Relaxed structures: TaW3Si8

In TaW3Si8, one Si atom in 16 (next to 5 Si and 5 W) was replaced by Al, Ga or As. All runs used one cell of 24 atoms, in which the atoms and the lattice relaxed.

TaW3Si8 (Fmmm), relaxed in PBE:
{"group": "Fmmm", "cell": {"a": 6.479, "b": 6.487, "c": 15.901}, "sites": [["Si", "8i", 0, 0, 0.1678], ["Si", "8i", 0, 0, 0.3324], ["Si", "16j", 0.25, 0.25, 0.0837], ["Ta", "4b", 0, 0, 0.5], ["W", "4a", 0, 0, 0], ["W", "8f", 0.25, 0.25, 0.25]]}

TaW3Si8 (Fmmm), relaxed in r2SCAN:
{"group": "Fmmm", "cell": {"a": 6.441, "b": 6.455, "c": 15.775}, "sites": [["Si", "8i", 0, 0, 0.1679], ["Si", "8i", 0, 0, 0.3324], ["Si", "16j", 0.25, 0.25, 0.0836], ["Ta", "4b", 0, 0, 0.5], ["W", "4a", 0, 0, 0], ["W", "8f", 0.25, 0.25, 0.25]]}

Al substituting for Si (next to 5 Si and 5 W) in TaW3Si8 (Fmmm), 1 in 16, relaxed in PBE:
24
Lattice="-4.5939 4.5939 0 -4.5839 -4.5839 0 2.2919 2.2919 7.9908" pbc="T T T"
W -4.589 0.005 0.006
Ta -2.297 2.297 0.001
Si -4.586 -2.293 1.34
Si -6.887 0.008 1.34
Si -2.291 0.002 1.34
Si -4.592 2.303 1.34
Si -2.292 -2.292 2.682
Si -4.589 0.005 2.674
Al 0 0 2.655
Si -2.297 2.297 2.683
W -4.587 -2.258 4.016
W -6.851 0.007 4.016
W -2.326 0.003 4.016
W -4.591 2.268 4.016
Si -2.292 -2.292 5.313
Si -4.589 0.005 5.32
Si 0 0 5.278
Si -2.297 2.297 5.315
Si -2.293 0.003 6.649
Si -4.59 2.301 6.649
Si -0.003 2.293 6.649
Si -2.301 4.59 6.649
W -2.292 -2.292 7.961
Ta 0 0 7.98

Al substituting for Si (next to 5 Si and 5 W) in TaW3Si8 (Fmmm), 1 in 16, relaxed in r2SCAN:
24
Lattice="-4.5667 4.5667 0 -4.5594 -4.5594 0 2.2797 2.2797 7.9311" pbc="T T T"
W -4.563 0.004 0.006
Ta -2.283 2.283 0.001
Si -4.561 -2.282 1.329
Si -6.848 0.006 1.329
Si -2.278 0.001 1.329
Si -4.565 2.289 1.329
Al 0 0 2.638
Si -2.28 -2.28 2.664
Si -4.563 0.004 2.657
Si -2.283 2.283 2.664
W -4.562 -2.247 3.986
W -6.813 0.005 3.986
W -2.313 0.003 3.986
W -4.564 2.254 3.986
Si 0 0 5.24
Si -2.28 -2.28 5.271
Si -4.563 0.004 5.276
Si -2.283 2.283 5.272
Si -2.28 0.003 6.6
Si -4.564 2.287 6.6
Si -0.003 2.28 6.6
Si -2.287 4.564 6.6
W -2.28 -2.28 7.901
Ta 0 0 7.921

Ga substituting for Si (next to 5 Si and 5 W) in TaW3Si8 (Fmmm), 1 in 16, relaxed in PBE:
24
Lattice="-4.5951 4.5951 0 -4.5861 -4.5861 0 2.293 2.293 7.994" pbc="T T T"
Ta -2.298 2.298 0.006
Si -4.588 -2.285 1.336
Si -6.88 0.007 1.336
Si -2.301 0.002 1.336
Si -4.594 2.294 1.336
Si -2.293 -2.293 2.685
Si -4.591 0.005 2.679
Ga 0 0 2.652
Si -2.298 2.298 2.686
W -4.589 -2.257 4.019
W -6.852 0.006 4.019
W -2.329 0.003 4.019
W -4.592 2.266 4.019
Si -2.293 -2.293 5.314
Si -4.591 0.005 5.328
Si 0 0 5.293
Si -2.298 2.298 5.315
Si -2.294 0.003 6.652
Si -4.592 2.301 6.652
Si -0.004 2.294 6.652
Si -2.301 4.592 6.652
W -2.293 -2.293 7.957
Ta 0 0 7.989
W -2.298 2.298 7.992

Ga substituting for Si (next to 5 Si and 5 W) in TaW3Si8 (Fmmm), 1 in 16, relaxed in r2SCAN:
24
Lattice="-4.5676 4.5676 0 -4.5614 -4.5614 0 2.2807 2.2807 7.9315" pbc="T T T"
Ta -2.284 2.284 0.005
Si -4.562 -2.275 1.326
Si -6.842 0.006 1.326
Si -2.287 0.001 1.326
Si -4.567 2.281 1.326
Ga 0 0 2.634
Si -2.281 -2.281 2.666
Si -4.564 0.003 2.662
Si -2.284 2.284 2.666
W -4.564 -2.247 3.986
W -6.814 0.004 3.986
W -2.315 0.002 3.986
W -4.565 2.253 3.986
Si -2.281 -2.281 5.27
Si -4.564 0.003 5.283
Si 0 0 5.25
Si -2.284 2.284 5.271
Si -2.281 0.003 6.6
Si -4.564 2.287 6.6
Si -0.003 2.281 6.6
Si -2.287 4.564 6.6
W -2.281 -2.281 7.896
Ta 0 0 7.927
W -2.284 2.284 7.93

As substituting for Si (next to 5 Si and 5 W) in TaW3Si8 (Fmmm), 1 in 16, relaxed in PBE:
24
Lattice="-4.5973 4.5973 0 -4.6028 -4.6028 0 2.3014 2.3014 7.9601" pbc="T T T"
Ta -2.301 -2.301 0.012
Ta -2.299 2.299 0.008
Si -4.602 -2.25 1.305
Si -6.847 -0.004 1.305
Si -2.353 -0.001 1.305
Si -4.598 2.245 1.305
Si -2.301 -2.301 2.674
Si -4.6 -0.003 2.687
As 0 0 2.667
Si -2.299 2.299 2.672
W -2.303 0 3.984
W -4.598 2.295 3.984
W 0 2.303 3.984
W -2.295 4.598 3.984
Si -2.301 -2.301 5.295
Si -4.6 -0.003 5.306
Si 0 0 5.346
Si -2.299 2.299 5.293
Si -2.303 -0.006 6.63
Si -4.603 2.294 6.63
Si 0.006 2.303 6.63
Si -2.294 4.603 6.63
W -2.301 -2.301 7.938
W -2.299 2.299 7.946

As substituting for Si (next to 5 Si and 5 W) in TaW3Si8 (Fmmm), 1 in 16, relaxed in r2SCAN:
24
Lattice="-4.5727 4.5727 0 -4.5778 -4.5778 0 2.2889 2.2889 7.8945" pbc="T T T"
Ta -2.289 -2.289 0.012
Ta -2.286 2.286 0.007
Si -4.577 -2.236 1.292
Si -6.809 -0.004 1.292
Si -2.341 -0.001 1.292
Si -4.574 2.231 1.292
As 0 0 2.649
Si -2.289 -2.289 2.653
Si -4.575 -0.003 2.669
Si -2.286 2.286 2.651
W -2.289 -0.001 3.95
W -4.573 2.284 3.95
W 0.001 2.289 3.95
W -2.284 4.573 3.95
Si -2.289 -2.289 5.248
Si -2.286 2.286 5.246
Si -4.575 -0.003 5.262
Si 0 0 5.303
Si -2.29 -0.006 6.577
Si -4.578 2.282 6.577
Si 0.006 2.29 6.577
Si -2.282 4.578 6.577
W -2.289 -2.289 7.875
W -2.286 2.286 7.88
